Relaxed structures: HgS

In HgS, a fraction x of the S atoms was replaced by Se. Every composition used one cell of 8 atoms with 4 of these sites, and the atoms and the lattice relaxed.

Hg4SeS3 (P-43m), relaxed in PBE (ABINIT):
{"group": "P-43m", "cell": {"a": 6.056}, "sites": [["Hg", "4e", 0.2559, 0.2559, 0.7441], ["S", "3c", 0, 0.5, 0.5], ["Se", "1a", 0, 0, 0]]}

Hg4Se3S (P-43m), relaxed in PBE (ABINIT):
{"group": "P-43m", "cell": {"a": 6.19}, "sites": [["Hg", "4e", 0.2561, 0.2561, 0.2561], ["S", "1b", 0.5, 0.5, 0.5], ["Se", "3d", 0, 0, 0.5]]}
